Relaxed structures: BaAgBi

In BaAgBi, every Ag atom was replaced by In or Au. Each began in the structure of BaAgBi, and the atoms and the lattice relaxed within its symmetry.

BaInBi (P63/mmc), unstable to distortion according to a learned potential, relaxed in WC (SIESTA):
{"group": "P6_3/mmc", "cell": {"a": 5.293, "c": 9.066}, "sites": [["Ba", "2a", 0, 0, 0], ["Bi", "2d", "1/3", "2/3", 0.75], ["In", "2c", "1/3", "2/3", 0.25]]}

BaAuBi (P63/mmc), relaxed in PBEsol (VASP):
{"group": "P6_3/mmc", "cell": {"a": 4.878, "c": 9.209}, "sites": [["Au", "2c", "1/3", "2/3", 0.25], ["Ba", "2a", 0, 0, 0], ["Bi", "2d", "1/3", "2/3", 0.75]]}

BaAuBi (P63/mmc), held on the lattice of BaAgBi, relaxed in PBEsol (VASP):
{"group": "P6_3/mmc", "cell": {"a": 4.921, "c": 9.123}, "sites": [["Au", "2c", "1/3", "2/3", 0.25], ["Ba", "2a", 0, 0, 0], ["Bi", "2d", "1/3", "2/3", 0.75]]}
